Relaxed structures: NbMo3SSe7

Biaxial strain was applied to NbMo3SSe7 in the (0001) plane. Positive strain is tensile. The atoms and the rest of the lattice relaxed, so that the only stress is the imposed one.

NbMo3SSe7 (P3m1), relaxed in r2SCAN+rVV10:
{"group": "P3m1", "cell": {"a": 3.328, "c": 25.874}, "sites": [["Mo", "1b", "1/3", "2/3", 0.1283], ["Mo", "1b", "1/3", "2/3", 0.6231], ["Mo", "1c", "2/3", "1/3", 0.3705], ["Nb", "1c", "2/3", "1/3", 0.8758], ["S", "1b", "1/3", "2/3", 0.3128], ["Se", "1b", "1/3", "2/3", 0.4348], ["Se", "1b", "1/3", "2/3", 0.8097], ["Se", "1b", "1/3", "2/3", 0.9419], ["Se", "1c", "2/3", "1/3", 0.0646], ["Se", "1c", "2/3", "1/3", 0.1921], ["Se", "1c", "2/3", "1/3", 0.5594], ["Se", "1c", "2/3", "1/3", 0.6869]]}

NbMo3SSe7 (P3m1), -1.6% biaxial strain in the (0001) plane, relaxed in r2SCAN+rVV10:
{"group": "P3m1", "cell": {"a": 3.274, "c": 26.056}, "sites": [["Mo", "1b", "1/3", "2/3", 0.1281], ["Mo", "1b", "1/3", "2/3", 0.6233], ["Mo", "1c", "2/3", "1/3", 0.3705], ["Nb", "1c", "2/3", "1/3", 0.8759], ["S", "1b", "1/3", "2/3", 0.3126], ["Se", "1b", "1/3", "2/3", 0.435], ["Se", "1b", "1/3", "2/3", 0.8095], ["Se", "1b", "1/3", "2/3", 0.9423], ["Se", "1c", "2/3", "1/3", 0.0641], ["Se", "1c", "2/3", "1/3", 0.1921], ["Se", "1c", "2/3", "1/3", 0.5593], ["Se", "1c", "2/3", "1/3", 0.6873]]}

NbMo3SSe7 (P3m1), -1.6% biaxial strain in the (0001) plane, relaxed in rVV10:
{"group": "P3m1", "cell": {"a": 3.321, "c": 26.162}, "sites": [["Mo", "1b", "1/3", "2/3", 0.1286], ["Mo", "1b", "1/3", "2/3", 0.6228], ["Mo", "1c", "2/3", "1/3", 0.3702], ["Nb", "1c", "2/3", "1/3", 0.876], ["S", "1b", "1/3", "2/3", 0.3119], ["Se", "1b", "1/3", "2/3", 0.4357], ["Se", "1b", "1/3", "2/3", 0.8086], ["Se", "1b", "1/3", "2/3", 0.9432], ["Se", "1c", "2/3", "1/3", 0.0637], ["Se", "1c", "2/3", "1/3", 0.1935], ["Se", "1c", "2/3", "1/3", 0.5579], ["Se", "1c", "2/3", "1/3", 0.6878]]}

NbMo3SSe7 (P3m1), -0.8% biaxial strain in the (0001) plane, relaxed in r2SCAN+rVV10:
{"group": "P3m1", "cell": {"a": 3.301, "c": 25.964}, "sites": [["Mo", "1b", "1/3", "2/3", 0.1282], ["Mo", "1b", "1/3", "2/3", 0.6232], ["Mo", "1c", "2/3", "1/3", 0.3705], ["Nb", "1c", "2/3", "1/3", 0.8759], ["S", "1b", "1/3", "2/3", 0.3127], ["Se", "1b", "1/3", "2/3", 0.4349], ["Se", "1b", "1/3", "2/3", 0.8096], ["Se", "1b", "1/3", "2/3", 0.9421], ["Se", "1c", "2/3", "1/3", 0.0644], ["Se", "1c", "2/3", "1/3", 0.1921], ["Se", "1c", "2/3", "1/3", 0.5593], ["Se", "1c", "2/3", "1/3", 0.6871]]}

NbMo3SSe7 (P3m1), -0.8% biaxial strain in the (0001) plane, relaxed in rVV10:
{"group": "P3m1", "cell": {"a": 3.348, "c": 26.059}, "sites": [["Mo", "1b", "1/3", "2/3", 0.1287], ["Mo", "1b", "1/3", "2/3", 0.6228], ["Mo", "1c", "2/3", "1/3", 0.3702], ["Nb", "1c", "2/3", "1/3", 0.8759], ["S", "1b", "1/3", "2/3", 0.312], ["Se", "1b", "1/3", "2/3", 0.4356], ["Se", "1b", "1/3", "2/3", 0.8087], ["Se", "1b", "1/3", "2/3", 0.9431], ["Se", "1c", "2/3", "1/3", 0.0639], ["Se", "1c", "2/3", "1/3", 0.1935], ["Se", "1c", "2/3", "1/3", 0.558], ["Se", "1c", "2/3", "1/3", 0.6877]]}

NbMo3SSe7 (P3m1), +0.8% biaxial strain in the (0001) plane, relaxed in r2SCAN+rVV10:
{"group": "P3m1", "cell": {"a": 3.354, "c": 25.789}, "sites": [["Mo", "1b", "1/3", "2/3", 0.1284], ["Mo", "1b", "1/3", "2/3", 0.623], ["Mo", "1c", "2/3", "1/3", 0.3705], ["Nb", "1c", "2/3", "1/3", 0.8758], ["S", "1b", "1/3", "2/3", 0.3129], ["Se", "1b", "1/3", "2/3", 0.4347], ["Se", "1b", "1/3", "2/3", 0.8098], ["Se", "1b", "1/3", "2/3", 0.9417], ["Se", "1c", "2/3", "1/3", 0.0649], ["Se", "1c", "2/3", "1/3", 0.192], ["Se", "1c", "2/3", "1/3", 0.5595], ["Se", "1c", "2/3", "1/3", 0.6867]]}

NbMo3SSe7 (P3m1), +0.8% biaxial strain in the (0001) plane, relaxed in rVV10:
{"group": "P3m1", "cell": {"a": 3.402, "c": 25.861}, "sites": [["Mo", "1b", "1/3", "2/3", 0.1288], ["Mo", "1b", "1/3", "2/3", 0.6228], ["Mo", "1c", "2/3", "1/3", 0.3703], ["Nb", "1c", "2/3", "1/3", 0.8758], ["S", "1b", "1/3", "2/3", 0.3122], ["Se", "1b", "1/3", "2/3", 0.4355], ["Se", "1b", "1/3", "2/3", 0.8088], ["Se", "1b", "1/3", "2/3", 0.9427], ["Se", "1c", "2/3", "1/3", 0.0642], ["Se", "1c", "2/3", "1/3", 0.1934], ["Se", "1c", "2/3", "1/3", 0.5582], ["Se", "1c", "2/3", "1/3", 0.6874]]}

NbMo3SSe7 (P3m1), +1.6% biaxial strain in the (0001) plane, relaxed in r2SCAN+rVV10:
{"group": "P3m1", "cell": {"a": 3.381, "c": 25.704}, "sites": [["Mo", "1b", "1/3", "2/3", 0.1285], ["Mo", "1b", "1/3", "2/3", 0.623], ["Mo", "1c", "2/3", "1/3", 0.3706], ["Nb", "1c", "2/3", "1/3", 0.8757], ["S", "1b", "1/3", "2/3", 0.3131], ["Se", "1b", "1/3", "2/3", 0.4347], ["Se", "1b", "1/3", "2/3", 0.8099], ["Se", "1b", "1/3", "2/3", 0.9415], ["Se", "1c", "2/3", "1/3", 0.065], ["Se", "1c", "2/3", "1/3", 0.192], ["Se", "1c", "2/3", "1/3", 0.5595], ["Se", "1c", "2/3", "1/3", 0.6865]]}

NbMo3SSe7 (P3m1), +1.6% biaxial strain in the (0001) plane, relaxed in rVV10:
{"group": "P3m1", "cell": {"a": 3.429, "c": 25.766}, "sites": [["Mo", "1b", "1/3", "2/3", 0.1288], ["Mo", "1b", "1/3", "2/3", 0.6227], ["Mo", "1c", "2/3", "1/3", 0.3703], ["Nb", "1c", "2/3", "1/3", 0.8757], ["S", "1b", "1/3", "2/3", 0.3123], ["Se", "1b", "1/3", "2/3", 0.4355], ["Se", "1b", "1/3", "2/3", 0.8089], ["Se", "1b", "1/3", "2/3", 0.9425], ["Se", "1c", "2/3", "1/3", 0.0643], ["Se", "1c", "2/3", "1/3", 0.1933], ["Se", "1c", "2/3", "1/3", 0.5583], ["Se", "1c", "2/3", "1/3", 0.6873]]}

NbMo3SSe7 (P3m1), +1.6% biaxial strain in the (0001) plane, other dimensions held, relaxed in r2SCAN+rVV10:
{"group": "P3m1", "cell": {"a": 3.381, "c": 25.876}, "sites": [["Mo", "1b", "1/3", "2/3", 0.1284], ["Mo", "1b", "1/3", "2/3", 0.623], ["Mo", "1c", "2/3", "1/3", 0.3706], ["Nb", "1c", "2/3", "1/3", 0.8758], ["S", "1b", "1/3", "2/3", 0.3134], ["Se", "1b", "1/3", "2/3", 0.4343], ["Se", "1b", "1/3", "2/3", 0.8104], ["Se", "1b", "1/3", "2/3", 0.9411], ["Se", "1c", "2/3", "1/3", 0.0653], ["Se", "1c", "2/3", "1/3", 0.1915], ["Se", "1c", "2/3", "1/3", 0.56], ["Se", "1c", "2/3", "1/3", 0.6862]]}

NbMo3SSe7 (P3m1), +1.6% biaxial strain in the (0001) plane, other dimensions held, relaxed in rVV10:
{"group": "P3m1", "cell": {"a": 3.429, "c": 25.956}, "sites": [["Mo", "1b", "1/3", "2/3", 0.1287], ["Mo", "1b", "1/3", "2/3", 0.6228], ["Mo", "1c", "2/3", "1/3", 0.3703], ["Nb", "1c", "2/3", "1/3", 0.8758], ["S", "1b", "1/3", "2/3", 0.3127], ["Se", "1b", "1/3", "2/3", 0.4351], ["Se", "1b", "1/3", "2/3", 0.8094], ["Se", "1b", "1/3", "2/3", 0.9421], ["Se", "1c", "2/3", "1/3", 0.0647], ["Se", "1c", "2/3", "1/3", 0.1928], ["Se", "1c", "2/3", "1/3", 0.5587], ["Se", "1c", "2/3", "1/3", 0.6869]]}
